Relaxed structures: Hf5AlRh4

Hydrostatic pressure was applied to Hf5AlRh4. The atoms and the lattice relaxed at each pressure.

Hf5AlRh4 (P4/mmm), at 1.5 GPa, relaxed in r2SCAN (VASP):
{"group": "P4/mmm", "cell": {"a": 3.34, "c": 15.438}, "sites": [["Al", "1d", 0.5, 0.5, 0.5], ["Hf", "1a", 0, 0, 0], ["Hf", "2g", 0, 0, 0.1983], ["Hf", "2g", 0, 0, 0.3947], ["Rh", "2h", 0.5, 0.5, 0.0991], ["Rh", "2h", 0.5, 0.5, 0.2995]]}

Hf5AlRh4 (P4/mmm), at 1.5 GPa, relaxed in PBEsol (Quantum ESPRESSO):
{"group": "P4/mmm", "cell": {"a": 3.32, "c": 15.389}, "sites": [["Al", "1d", 0.5, 0.5, 0.5], ["Hf", "1a", 0, 0, 0], ["Hf", "2g", 0, 0, 0.1979], ["Hf", "2g", 0, 0, 0.3941], ["Rh", "2h", 0.5, 0.5, 0.0989], ["Rh", "2h", 0.5, 0.5, 0.2986]]}

Hf5AlRh4 (P4/mmm), at 3 GPa, relaxed in r2SCAN (VASP):
{"group": "P4/mmm", "cell": {"a": 3.331, "c": 15.393}, "sites": [["Al", "1d", 0.5, 0.5, 0.5], ["Hf", "1a", 0, 0, 0], ["Hf", "2g", 0, 0, 0.1984], ["Hf", "2g", 0, 0, 0.3949], ["Rh", "2h", 0.5, 0.5, 0.0992], ["Rh", "2h", 0.5, 0.5, 0.2996]]}

Hf5AlRh4 (P4/mmm), at 3 GPa, relaxed in PBEsol (Quantum ESPRESSO):
{"group": "P4/mmm", "cell": {"a": 3.311, "c": 15.343}, "sites": [["Al", "1d", 0.5, 0.5, 0.5], ["Hf", "1a", 0, 0, 0], ["Hf", "2g", 0, 0, 0.1981], ["Hf", "2g", 0, 0, 0.3943], ["Rh", "2h", 0.5, 0.5, 0.0989], ["Rh", "2h", 0.5, 0.5, 0.2987]]}

Hf5AlRh4 (P4/mmm), at 4.5 GPa, relaxed in r2SCAN (VASP):
{"group": "P4/mmm", "cell": {"a": 3.322, "c": 15.35}, "sites": [["Al", "1d", 0.5, 0.5, 0.5], ["Hf", "1a", 0, 0, 0], ["Hf", "2g", 0, 0, 0.1985], ["Hf", "2g", 0, 0, 0.3951], ["Rh", "2h", 0.5, 0.5, 0.0992], ["Rh", "2h", 0.5, 0.5, 0.2996]]}

Hf5AlRh4 (P4/mmm), at 4.5 GPa, relaxed in PBEsol (Quantum ESPRESSO):
{"group": "P4/mmm", "cell": {"a": 3.303, "c": 15.3}, "sites": [["Al", "1d", 0.5, 0.5, 0.5], ["Hf", "1a", 0, 0, 0], ["Hf", "2g", 0, 0, 0.1982], ["Hf", "2g", 0, 0, 0.3946], ["Rh", "2h", 0.5, 0.5, 0.099], ["Rh", "2h", 0.5, 0.5, 0.2988]]}

Hf5AlRh4 (P4/mmm), at 6 GPa, relaxed in r2SCAN (VASP):
{"group": "P4/mmm", "cell": {"a": 3.314, "c": 15.308}, "sites": [["Al", "1d", 0.5, 0.5, 0.5], ["Hf", "1a", 0, 0, 0], ["Hf", "2g", 0, 0, 0.1986], ["Hf", "2g", 0, 0, 0.3952], ["Rh", "2h", 0.5, 0.5, 0.0992], ["Rh", "2h", 0.5, 0.5, 0.2997]]}

Hf5AlRh4 (P4/mmm), at 6 GPa, relaxed in PBEsol (Quantum ESPRESSO):
{"group": "P4/mmm", "cell": {"a": 3.295, "c": 15.257}, "sites": [["Al", "1d", 0.5, 0.5, 0.5], ["Hf", "1a", 0, 0, 0], ["Hf", "2g", 0, 0, 0.1983], ["Hf", "2g", 0, 0, 0.3948], ["Rh", "2h", 0.5, 0.5, 0.099], ["Rh", "2h", 0.5, 0.5, 0.2989]]}
